Relaxed structures: GaAl5N3As3

The amount of Hg in GaAl5N3As3 was varied, by putting it in place of one Al atom (site 5 of 5) in cells of 48 and 12 atoms. In each cell the atoms and the lattice relaxed.

GaAl5N3As3 (P3m1), relaxed in r2SCAN+rVV10:
{"group": "P3m1", "cell": {"a": 3.546, "c": 17.447}, "sites": [["Al", "1a", 0, 0, 0.5075], ["Al", "1a", 0, 0, 0.8403], ["Al", "1c", "2/3", "1/3", 0.3746], ["Al", "1c", "2/3", "1/3", 0.6377], ["Al", "1c", "2/3", "1/3", 0.9736], ["As", "1a", 0, 0, 0.3128], ["As", "1c", "2/3", "1/3", 0.1143], ["As", "1c", "2/3", "1/3", 0.7781], ["Ga", "1a", 0, 0, 0.1753], ["N", "1a", 0, 0, 0.6139], ["N", "1a", 0, 0, 0.9488], ["N", "1c", "2/3", "1/3", 0.483]]}

Hg substituting for Al (site 5 of 5) in GaAl5N3As3 (P3m1), 5% Hg, relaxed in r2SCAN:
{"group": "P3m1", "cell": {"a": 7.122, "c": 17.663}, "sites": [["Al", "1a", 0, 0, 0.3738], ["Al", "1a", 0, 0, 0.6392], ["Al", "1c", "2/3", "1/3", 0.5077], ["Al", "1c", "2/3", "1/3", 0.8404], ["Al", "3d", 0.0162, 0.5081, 0.9713], ["Al", "3d", 0.1652, 0.3303, 0.5073], ["Al", "3d", 0.1701, 0.3403, 0.8397], ["Al", "3d", 0.5007, 0.0015, 0.6352], ["Al", "3d", 0.501, 0.0019, 0.3765], ["As", "1a", 0, 0, 0.13], ["As", "1a", 0, 0, 0.7792], ["As", "1c", "2/3", "1/3", 0.3132], ["As", "3d", 0.1682, 0.3364, 0.3156], ["As", "3d", 0.5003, 0.0007, 0.1137], ["As", "3d", 0.5012, 0.0024, 0.7736], ["Ga", "1c", "2/3", "1/3", 0.1756], ["Ga", "3d", 0.1724, 0.3449, 0.1791], ["Hg", "1a", 0, 0, 0.986], ["N", "1a", 0, 0, 0.481], ["N", "1c", "2/3", "1/3", 0.6122], ["N", "1c", "2/3", "1/3", 0.9468], ["N", "3d", 0.1657, 0.3315, 0.6123], ["N", "3d", 0.1888, 0.3775, 0.9438], ["N", "3d", 0.5011, 0.0021, 0.4835]]}

Hg substituting for Al (site 5 of 5) in GaAl5N3As3 (P3m1), 5% Hg, relaxed in PBEsol:
{"group": "P3m1", "cell": {"a": 7.095, "c": 17.705}, "sites": [["Al", "1a", 0, 0, 0.375], ["Al", "1a", 0, 0, 0.6374], ["Al", "1c", "2/3", "1/3", 0.5075], ["Al", "1c", "2/3", "1/3", 0.8408], ["Al", "3d", 0.0132, 0.5066, 0.9709], ["Al", "3d", 0.1653, 0.3306, 0.507], ["Al", "3d", 0.1697, 0.3395, 0.8402], ["Al", "3d", 0.5006, 0.0012, 0.6337], ["Al", "3d", 0.5009, 0.0017, 0.3778], ["As", "1a", 0, 0, 0.1285], ["As", "1a", 0, 0, 0.7775], ["As", "1c", "2/3", "1/3", 0.3134], ["As", "3d", 0.1682, 0.3365, 0.3154], ["As", "3d", 0.5007, 0.0014, 0.1131], ["As", "3d", 0.5011, 0.0023, 0.7728], ["Ga", "1c", "2/3", "1/3", 0.1767], ["Ga", "3d", 0.1725, 0.3451, 0.1794], ["Hg", "1a", 0, 0, 0.9845], ["N", "1a", 0, 0, 0.4822], ["N", "1c", "2/3", "1/3", 0.6124], ["N", "1c", "2/3", "1/3", 0.9475], ["N", "3d", 0.1659, 0.3318, 0.6124], ["N", "3d", 0.1876, 0.3752, 0.9446], ["N", "3d", 0.5009, 0.0019, 0.4849]]}

Hg substituting for Al (site 5 of 5) in GaAl5N3As3 (P3m1), 5% Hg, relaxed in r2SCAN+rVV10:
{"group": "P3m1", "cell": {"a": 7.1, "c": 17.643}, "sites": [["Al", "1a", 0, 0, 0.3738], ["Al", "1a", 0, 0, 0.6391], ["Al", "1c", "2/3", "1/3", 0.5077], ["Al", "1c", "2/3", "1/3", 0.8406], ["Al", "3d", 0.0153, 0.5076, 0.9714], ["Al", "3d", 0.1652, 0.3304, 0.5073], ["Al", "3d", 0.17, 0.34, 0.8399], ["Al", "3d", 0.5007, 0.0014, 0.6352], ["Al", "3d", 0.5009, 0.0018, 0.3765], ["As", "1a", 0, 0, 0.1297], ["As", "1a", 0, 0, 0.7789], ["As", "1c", "2/3", "1/3", 0.313], ["As", "3d", 0.1682, 0.3364, 0.3153], ["As", "3d", 0.5005, 0.0009, 0.1135], ["As", "3d", 0.5012, 0.0024, 0.7735], ["Ga", "1c", "2/3", "1/3", 0.1758], ["Ga", "3d", 0.1725, 0.345, 0.179], ["Hg", "1a", 0, 0, 0.9859], ["N", "1a", 0, 0, 0.481], ["N", "1c", "2/3", "1/3", 0.6123], ["N", "1c", "2/3", "1/3", 0.9471], ["N", "3d", 0.1658, 0.3315, 0.6124], ["N", "3d", 0.1885, 0.377, 0.9441], ["N", "3d", 0.501, 0.0021, 0.4836]]}

Hg substituting for Al (site 5 of 5) in GaAl5N3As3 (P3m1), 20% Hg, relaxed in r2SCAN:
12
Lattice="3.5957 0 0 -1.7978 3.1139 0 0 0 18.1755" pbc="T T T"
As 1.798 1.038 2.294
Ga 0 0 3.417
As 0 0 5.848
Al 1.798 1.038 6.912
N 1.798 1.038 8.801
Al 0 0 9.214
N 0 0 11.059
Al 1.798 1.038 11.461
As 1.798 1.038 13.928
Al 0 0 15.163
N 0 0 16.966
Hg 1.798 1.038 17.804

Hg substituting for Al (site 5 of 5) in GaAl5N3As3 (P3m1), 20% Hg, relaxed in PBEsol:
12
Lattice="3.5803 0 0 -1.7902 3.1007 0 0 0 18.1971" pbc="T T T"
As 1.79 1.034 2.259
Ga 0 0 3.41
As 0 0 5.841
Al 1.79 1.034 6.936
N 1.79 1.034 8.831
Al 0 0 9.224
N 0 0 11.079
Al 1.79 1.034 11.462
As 1.79 1.034 13.94
Al 0 0 15.205
N 0 0 17.018
Hg 1.79 1.034 17.807

Hg substituting for Al (site 5 of 5) in GaAl5N3As3 (P3m1), 20% Hg, relaxed in r2SCAN+rVV10:
12
Lattice="3.5806 0 0 -1.7903 3.1009 0 0 0 18.1603" pbc="T T T"
As 1.79 1.034 2.284
Ga 0 0 3.41
As 0 0 5.83
Al 1.79 1.034 6.9
N 1.79 1.034 8.787
Al 0 0 9.202
N 0 0 11.049
Al 1.79 1.034 11.455
As 1.79 1.034 13.917
Al 0 0 15.161
N 0 0 16.961
Hg 1.79 1.034 17.806
